Orthorhombic Sc8Ag4LiMg2Cu from first principles

This crystal was derived from Sc2AgZn (Cmcm) by replacing Zn by Mg, then making a 1 + 1 superlattice of Mg and Cu (001) planes (on the ordered crystal's own axes), then replacing 50% of the Cu by Li in an ordered pattern.

The geometry is from r2SCAN (VASP, 520 eV cutoff) under symmetry constraints. Values from PBEsol (VASP) and the machine-learned potential PET-OMat-S follow a separate relaxation.

Computing times, on virtual CPUs of a shared AMD EPYC server
Method | k-points | One run
r2SCAN (VASP) | 5×5×5 | 6.1 min on 16 CPUs
PBEsol (VASP) | 5×5×5 | 3.2 min on 8 CPUs
PET-OMat-S | n/a | under 1 s on 1 CPU
One run is the wall time to compute the 16-atom cell from scratch, at fixed geometry with those k-points, plus any analysis of its bands, orbitals and charges, which differs between methods.

The density of states is a broadened average over interpolated bands, and can be 20% or more from the value at the Fermi level itself.

The crystal is orthorhombic (Imm2). Its primitive cell in POSCAR format:
Sc8Ag4LiMg2Cu
1.0
-3.9353 -5.6604 0
5.9753 0.0439 -4.8454
5.9753 0.0439 4.8454
Sc Li Cu Mg Ag
8 1 1 2 4
Direct
0.3683 0.7409 0.4909
0.3967 0.2523 0.0023
0.6304 0.7462 0.0093
0.6304 0.2593 0.4962
0.1251 0.7462 0.0093
0.1251 0.2593 0.4962
0.8636 0.7409 0.4909
0.8579 0.2523 0.0023
0.8789 0.0039 0.7539
0.8938 0.5188 0.2688
0.128 0.4991 0.757
0.128 0.007 0.2491
0.3535 0.4785 0.2285
0.3568 0.9818 0.7318
0.6318 0.0006 0.263
0.6318 0.513 0.7506

Property | r2SCAN | PBEsol | PET-OMat-S
Formation energy (eV/atom) | −0.157 | −0.152 | −0.154
Volume per atom (Å³) | 20.38 | 19.75 | 20.55
Bulk modulus (GPa) | n/a | n/a | 64
Density of states within 0.4 eV of E_F (states/eV per atom) | 0.89 | 1.06 | n/a

It has no band gap in r2SCAN, and the states at the Fermi level are mainly Sc d. PBEsol in the program GPAW has no result, as it didn't converge within the allowed steps.

At 0 K, PET-OMat-S finds no imaginary vibration in a supercell of 32 atoms.